NaCdPTe4 (I-4)

NaCdPTe4 was modelled from NaCdPS4 (I-4) by replacing S by Te.

The geometry is from r2SCAN (our DFT code, 500 eV cutoff) under symmetry constraints. Single-point runs followed with the hybrid HSE06 (VASP). Values from PBEsol (our DFT code) and the machine-learned potential MACE-MPA-0 follow a separate relaxation.

Computing times, on virtual CPUs of a shared AMD EPYC server
Method | k-points | One run
r2SCAN (our DFT code) | 6×6×6 | 98 s on 1 CPU
PBEsol (our DFT code) | 6×6×6 | 53 s on 1 CPU
mBJ (VASP) | 6×6×6 | not given
HSE06 (VASP) | 3×3×3 | not given
DSH (VASP) | 3×3×3 | not given
MACE-MPA-0 | n/a | under 1 s on 1 CPU
One run is the wall time to compute the 7-atom cell from scratch, at fixed geometry with those k-points, plus any analysis of its bands, orbitals and charges, which differs between methods. One run of DSH (VASP) leaves out the run for its permittivity.

Spin-orbit coupling is left out of the properties listed below, though the crystal holds Te. The formation energy's elemental references include orthorhombic P.

The crystal is tetragonal (I-4). Its primitive cell in fractional coordinates:
a, b, c = 7.229, 7.229, 7.229 Å; α, β, γ = 120.04°, 120.04°, 89.94°
Na 0 0 0
P 0.25 0.75 0.5
Te 0.1592 0.6316 0.0709
Te 0.3684 0.4393 0.5276
Te 0.5607 0.0883 0.9291
Te 0.9117 0.8408 0.4724
Cd 0.5 0.5 0

Na has 4 Te at 3.07 Å; Cd has 4 Te at 2.83 Å.

At 0 K, r2SCAN finds a vibration that is very soft or unstable.

Property | r2SCAN | HSE06 | PBEsol | MACE-MPA-0
Band gap (eV) | 1.12 | 1.65 | 0.80 | n/a
Formation energy (eV/atom) | −0.286 | n/a | −0.132 | −0.219
Volume per atom (Å³) | 38.15 | n/a | 36.35 | 39.17
Harmonic-mean electron mass (m_e) | 1.491 | n/a | 1.777 | n/a
Harmonic-mean hole mass (m_e) | 1.02 | n/a | 0.96 | n/a
Mean electronic permittivity | 6.09 | n/a | n/a | n/a

In r2SCAN the gap is indirect; the valence edge is mainly Te p; the conduction edge is mainly Te p and P s. mBJ in the program VASP disagrees on the harmonic-mean hole mass, giving 1.30 m_e.